Relaxed structures: ZnGa2SnN4

In ZnGa2SnN4, a fraction x of the Ga atoms was replaced by In. Every composition used one cell of 8 atoms with 2 of these sites, and the atoms and the lattice relaxed.

ZnGa2SnN4 (Pmm2), relaxed in LDA+U (VASP):
{"group": "Pmm2", "cell": {"a": 3.246, "b": 6.473, "c": 4.569}, "sites": [["Ga", "2g", 0, 0.2313, 0.9993], ["N", "1a", 0, 0, 0.2497], ["N", "1b", 0, 0.5, 0.2245], ["N", "2h", 0.5, 0.242, 0.7649], ["Sn", "1d", 0.5, 0.5, 0.5073], ["Zn", "1c", 0.5, 0, 0.49]]}

ZnGa2SnN4 (Pmm2), relaxed in vdW-DF2 (VASP):
{"group": "Pmm2", "cell": {"a": 3.387, "b": 6.777, "c": 4.793}, "sites": [["Ga", "2g", 0, 0.2336, 0.9989], ["N", "1a", 0, 0, 0.2389], ["N", "1b", 0, 0.5, 0.2338], ["N", "2h", 0.5, 0.2469, 0.766], ["Sn", "1d", 0.5, 0.5, 0.5096], ["Zn", "1c", 0.5, 0, 0.4879]]}

ZnInGaSnN4 (Pm), relaxed in LDA+U (VASP):
{"group": "Pm", "cell": {"a": 4.666, "b": 3.326, "c": 6.683, "beta": 90.01}, "sites": [["Ga", "1a", 0.0033, 0, 0.7648], ["In", "1a", 0.0001, 0, 0.2299], ["N", "1a", 0.2378, 0, 0.5158], ["N", "1a", 0.2652, 0, 0.9793], ["N", "1b", 0.7195, 0.5, 0.2458], ["N", "1b", 0.7756, 0.5, 0.7587], ["Sn", "1b", 0.5081, 0.5, 0.5133], ["Zn", "1b", 0.4902, 0.5, 0.9924]]}

ZnInGaSnN4 (Pm), relaxed in vdW-DF2 (VASP):
{"group": "Pm", "cell": {"a": 4.897, "b": 3.477, "c": 6.994, "beta": 90.12}, "sites": [["Ga", "1a", 0.0047, 0, 0.7622], ["In", "1a", 0.9977, 0, 0.2327], ["N", "1a", 0.2463, 0, 0.5159], ["N", "1a", 0.2537, 0, 0.9811], ["N", "1b", 0.7236, 0.5, 0.2503], ["N", "1b", 0.7767, 0.5, 0.7529], ["Sn", "1b", 0.5103, 0.5, 0.512], ["Zn", "1b", 0.4871, 0.5, 0.9928]]}

ZnIn2SnN4 (Pmm2), relaxed in r2SCAN (our DFT code):
{"group": "Pmm2", "cell": {"a": 3.462, "b": 6.939, "c": 4.861}, "sites": [["In", "2g", 0, 0.2361, 0.9997], ["N", "1a", 0, 0, 0.2714], ["N", "1b", 0, 0.5, 0.2604], ["N", "2h", 0.5, 0.2501, 0.7361], ["Sn", "1d", 0.5, 0.5, 0.5087], ["Zn", "1c", 0.5, 0, 0.4881]]}

ZnIn2SnN4 (Pmm2), relaxed in LDA+U (VASP):
{"group": "Pmm2", "cell": {"a": 3.418, "b": 6.844, "c": 4.794}, "sites": [["In", "2g", 0, 0.2335, 0.0001], ["N", "1a", 0, 0, 0.2808], ["N", "1b", 0, 0.5, 0.2543], ["N", "2h", 0.5, 0.2444, 0.7335], ["Sn", "1d", 0.5, 0.5, 0.5085], ["Zn", "1c", 0.5, 0, 0.4891]]}

ZnIn2SnN4 (Pmm2), relaxed in vdW-DF2 (VASP):
{"group": "Pmm2", "cell": {"a": 3.573, "b": 7.17, "c": 5.029}, "sites": [["In", "2g", 0, 0.2365, 0.9999], ["N", "1a", 0, 0, 0.2687], ["N", "1b", 0, 0.5, 0.2609], ["N", "2h", 0.5, 0.2498, 0.7371], ["Sn", "1d", 0.5, 0.5, 0.5106], ["Zn", "1c", 0.5, 0, 0.4859]]}
